Relaxed structures: Mg5CdS6

The outermost plane of S on both faces of a (010) film of Mg5CdS6 was replaced by Se or Te. The film has 24 atoms in its cell. They relaxed, at the in-plane lattice that an earlier step gave it.

A (010) film of Mg5CdS6, about 11 Å thick ({110} on the underlying cubic axes), relaxed in PBEsol (our DFT code):
24
Lattice="6.3997 0 0 -2.1386 6.0335 0 0 0 22.3105" pbc="T T F"
S 4.3 1.559 6.424
S -0.038 4.475 6.424
Mg 0 0 6.826
Mg 2.131 3.017 6.828
Cd 3.2 0 8.126
Mg -1.069 3.017 8.205
S 1.01 1.547 8.427
S 3.251 4.487 8.427
S 4.269 1.524 10.219
S -0.008 4.51 10.219
Mg 0 0 10.351
Mg 2.131 3.017 10.377
Mg 3.2 0 11.934
Mg -1.069 3.017 11.959
S 1.061 1.493 12.091
S 3.2 4.54 12.091
S 4.321 1.47 13.884
S -0.059 4.564 13.884
Mg 0 0 14.105
Cd 2.131 3.017 14.185
Mg 3.2 0 15.483
Mg -1.069 3.017 15.485
S 1.031 1.458 15.886
S 3.23 4.576 15.886

A (010) film of Mg5CdS6, about 11 Å thick ({110} on the underlying cubic axes), relaxed in SG4 (VASP):
24
Lattice="6.3997 0 0 -2.1386 6.0335 0 0 0 22.3105" pbc="T T F"
S 4.303 1.564 6.43
S -0.042 4.47 6.43
Mg 0 0 6.856
Mg 2.131 3.017 6.858
Cd 3.2 0 8.13
Mg -1.069 3.017 8.212
S 1.007 1.549 8.449
S 3.254 4.484 8.449
S 4.27 1.525 10.219
S -0.009 4.508 10.219
Mg 0 0 10.359
Mg 2.131 3.017 10.386
Mg 3.2 0 11.924
Mg -1.069 3.017 11.951
S 1.06 1.492 12.091
S 3.201 4.542 12.091
S 4.324 1.467 13.861
S -0.063 4.566 13.861
Mg 0 0 14.098
Cd 2.131 3.017 14.181
Mg 3.2 0 15.453
Mg -1.069 3.017 15.454
S 1.028 1.453 15.88
S 3.234 4.58 15.88

A (010) film of Mg5CdS6, about 11 Å thick ({110} on the underlying cubic axes), with Se for the outermost S, relaxed in PBEsol (our DFT code):
24
Lattice="6.3997 0 0 -2.1386 6.0335 0 0 0 22.4637" pbc="T T F"
Se 4.301 1.56 6.334
Se -0.04 4.473 6.334
Mg 0 0 6.897
Mg 2.131 3.017 6.898
Cd 3.2 0 8.2
Mg -1.069 3.017 8.316
S 1.007 1.549 8.52
S 3.254 4.484 8.52
S 4.268 1.52 10.29
S -0.007 4.514 10.29
Mg 0 0 10.426
Mg 2.131 3.017 10.447
Mg 3.2 0 12.017
Mg -1.069 3.017 12.038
S 1.062 1.497 12.174
S 3.199 4.537 12.174
S 4.323 1.467 13.944
S -0.062 4.566 13.944
Mg 0 0 14.147
Cd 2.131 3.017 14.264
Mg 3.2 0 15.566
Mg -1.069 3.017 15.567
Se 1.029 1.457 16.13
Se 3.232 4.577 16.13

A (010) film of Mg5CdS6, about 11 Å thick ({110} on the underlying cubic axes), with Se for the outermost S, relaxed in SG4 (VASP):
24
Lattice="6.3997 0 0 -2.1386 6.0335 0 0 0 22.4637" pbc="T T F"
Se 4.304 1.564 6.337
Se -0.043 4.47 6.337
Mg 0 0 6.927
Mg 2.131 3.017 6.928
Cd 3.2 0 8.205
Mg -1.069 3.017 8.323
S 1.004 1.552 8.543
S 3.257 4.482 8.543
S 4.269 1.521 10.29
S -0.008 4.512 10.29
Mg 0 0 10.434
Mg 2.131 3.017 10.456
Mg 3.2 0 12.007
Mg -1.069 3.017 12.03
S 1.061 1.495 12.174
S 3.2 4.538 12.174
S 4.326 1.465 13.921
S -0.065 4.569 13.921
Mg 0 0 14.141
Cd 2.131 3.017 14.258
Mg 3.2 0 15.536
Mg -1.069 3.017 15.537
Se 1.027 1.453 16.126
Se 3.234 4.581 16.126

A (010) film of Mg5CdS6, about 11 Å thick ({110} on the underlying cubic axes), with Te for the outermost S, relaxed in PBEsol (our DFT code):
24
Lattice="6.3997 0 0 -2.1386 6.0335 0 0 0 22.4637" pbc="T T F"
Te 4.295 1.551 6.003
Te -0.034 4.482 6.003
Mg 0 0 6.932
Mg 2.131 3.017 6.933
Cd 3.2 0 8.151
Mg -1.069 3.017 8.331
S 1.002 1.553 8.571
S 3.259 4.48 8.571
S 4.265 1.512 10.256
S -0.004 4.522 10.256
Mg 0 0 10.449
Mg 2.131 3.017 10.463
Mg 3.2 0 12
Mg -1.069 3.017 12.014
S 1.065 1.505 12.207
S 3.196 4.528 12.207
S 4.328 1.463 13.893
S -0.067 4.57 13.893
Mg 0 0 14.133
Cd 2.131 3.017 14.313
Mg 3.2 0 15.531
Mg -1.069 3.017 15.531
Te 1.036 1.466 16.461
Te 3.226 4.568 16.461

A (010) film of Mg5CdS6, about 11 Å thick ({110} on the underlying cubic axes), with Te for the outermost S, relaxed in SG4 (VASP):
24
Lattice="6.3997 0 0 -2.1386 6.0335 0 0 0 22.4637" pbc="T T F"
Te 4.296 1.553 6.007
Te -0.035 4.48 6.007
Mg 0 0 6.962
Mg 2.131 3.017 6.962
Cd 3.2 0 8.155
Mg -1.069 3.017 8.335
S 0.999 1.556 8.594
S 3.262 4.478 8.594
S 4.266 1.512 10.256
S -0.005 4.521 10.256
Mg 0 0 10.46
Mg 2.131 3.017 10.474
Mg 3.2 0 11.99
Mg -1.069 3.017 12.004
S 1.065 1.504 12.208
S 3.196 4.529 12.208
S 4.331 1.461 13.87
S -0.07 4.572 13.87
Mg 0 0 14.129
Cd 2.131 3.017 14.309
Mg 3.2 0 15.502
Mg -1.069 3.017 15.502
Te 1.034 1.464 16.457
Te 3.227 4.57 16.457
